Relaxed structures: Si3C

In Si3C, one Si atom in 24 (site 5 of 6) was replaced by Mg or P. All runs used one cell of 32 atoms, in which the atoms and the lattice relaxed.

Si3C (P-1), relaxed in PBEsol:
{"group": "P-1", "cell": {"a": 3.355, "b": 6.046, "c": 11.703, "alpha": 84.44, "beta": 81.78, "gamma": 89.98}, "sites": [["C", "2i", 0.3641, 0.5153, 0.2706], ["C", "2i", 0.388, 0.7754, 0.2224], ["Si", "2i", 0.019, 0.6747, 0.9605], ["Si", "2i", 0.1191, 0.6606, 0.7628], ["Si", "2i", 0.139, 0.0794, 0.7234], ["Si", "2i", 0.2391, 0.1132, 0.5217], ["Si", "2i", 0.2813, 0.4627, 0.4372], ["Si", "2i", 0.4723, 0.8295, 0.0537]]}

Mg substituting for Si (site 5 of 6) in Si3C (P-1), 1 in 24, relaxed in PBEsol:
32
Lattice="-0.0284 6.8586 -0.0066 0.712 3.4324 -6.1164 -11.3072 -1.6679 0.386" pbc="T T T"
Si -7.599 5.196 -5.414
Si -7.555 8.627 -5.351
Si -5.26 5.278 -5.256
Si -5.237 8.526 -5.18
Si -0.133 3.397 -4.879
Si -10.156 3.616 -4.76
Si -10.163 6.722 -4.775
C -8.259 3.481 -4.48
C -8.262 6.913 -4.457
Si 0.079 6.835 -3.877
Si -2.249 6.863 -3.773
Mg -2.546 3.424 -3.721
Si -4.692 5.287 -3.069
Si -4.603 1.539 -3.016
C -7.878 3.449 -2.923
C -7.962 6.963 -2.876
C -2.775 1.533 -2.696
Si -5.979 3.39 -2.669
C -2.853 5.326 -2.736
Si -10.94 1.79 -2.257
Si -6.145 6.857 -2.261
Si -8.593 1.787 -1.967
Si -8.283 5.189 -1.817
Si -10.533 5.199 -1.351
C -2.319 5.196 -1.275
C -2.262 1.701 -1.238
Si -0.355 1.891 -1.172
Si -0.409 5.007 -1.185
Si -5.289 3.491 -0.535
Si -2.699 0.017 -0.362
Si -2.982 3.451 -0.306
Si -5.091 0.03 -0.155

P substituting for Si (site 5 of 6) in Si3C (P-1), 1 in 24, relaxed in PBEsol:
32
Lattice="0.0091 6.8396 0.0338 0.5801 3.3921 -6.0047 -11.3484 -1.7251 0.0835" pbc="T T T"
Si -7.741 5.066 -5.473
Si -7.684 8.479 -5.433
Si -5.414 4.946 -5.247
Si -5.369 8.339 -5.128
Si -10.407 6.718 -4.861
Si -10.297 3.36 -4.746
C -8.371 3.334 -4.555
C -8.468 6.799 -4.585
Si -0.365 3.347 -4.225
P -2.589 3.846 -4.202
Si -2.234 6.789 -3.794
Si 0.048 6.766 -3.738
Si -4.003 2.211 -3.463
Si -4.811 5.257 -3.074
C -7.892 3.336 -3.035
C -8.02 6.815 -3.049
C -2.868 5.178 -2.892
Si -6.138 7.203 -2.825
Si -5.986 3.224 -2.682
C -2.874 1.142 -2.462
Si -10.81 1.681 -2.102
Si -8.516 1.668 -2.04
Si -8.275 5.105 -1.975
Si -10.548 5.083 -1.542
C -2.397 5.149 -1.382
C -2.238 1.781 -1.182
Si -0.508 5.041 -1.058
Si -3.185 0.091 -0.895
Si -0.369 1.776 -0.931
Si -5.508 -0.151 -0.68
Si -5.311 3.286 -0.531
Si -3.001 3.44 -0.41
